Computed properties of Sc2HfNiCu2Al3 (Imm2)

This crystal was derived from Sc2HfNiCu2Al3 (Amm2) by rearranging the Sc and Hf atoms into a pattern of space group Imm2.

How was it computed?
The geometry is from r2SCAN (VASP, 500 eV cutoff) under symmetry constraints. Values from PBEsol (VASP) follow a separate relaxation.

Computing times, on virtual CPUs of a shared Intel Xeon server
Method | k-points | One run
r2SCAN (VASP) | 5×5×5 | 4.9 min on 16 CPUs
PBEsol (VASP) | 5×5×5 | 3.1 min on 8 CPUs
One run is the wall time to compute the 18-atom cell from scratch, at fixed geometry with those k-points, plus any analysis of its bands, orbitals and charges, which differs between methods.

The properties listed below are for a state with no moment on Ni. The density of states is a broadened average over interpolated bands, and can be 20% or more from the value at the Fermi level itself. The k-mesh alone can make changes of about 3% in the density of states, so its trend here is hardly resolved.

Where are the atoms?
The crystal is orthorhombic (Imm2). Its primitive cell in POSCAR format:
Sc2HfNiCu2Al3
1.0
0 0 -6.8863
-7.0596 0 0
3.5298 5.9509 -3.4431
Al Sc Hf Ni Cu
6 4 2 2 4
Direct
0.9631 0.7559 0
0.9631 0.2441 0
0.4547 0.6238 0.7532
0.4547 0.1294 0.7532
0.2079 0.8706 0.2468
0.2079 0.3762 0.2468
0.2025 0.2977 0.5955
0.798 0.7023 0.4045
0.6154 0 0
0.6186 0.5 0
0.215 0.7942 0.5883
0.8034 0.2058 0.4117
0.2102 0 0
0.2046 0.5 0
0.8772 0.5904 0.6646
0.8772 0.0742 0.6646
0.5418 0.9258 0.3354
0.5418 0.4096 0.3354

What does the calculation predict?
Property | r2SCAN | PBEsol
Formation energy (eV/atom) | −0.550 | −0.524
Volume per atom (Å³) | 16.07 | 15.84
Density of states within 0.4 eV of E_F (states/eV per atom) | 0.47 | 0.54

It has no band gap in r2SCAN. PBEsol in the program GPAW has no result, as it didn't converge within the allowed steps. The machine-learned potential MACE-MPA-0 has no result, as it relaxes the crystal to another structure.

What is known of its stability?
In r2SCAN another ordering, of space group Ima2, lies 3 meV/atom lower.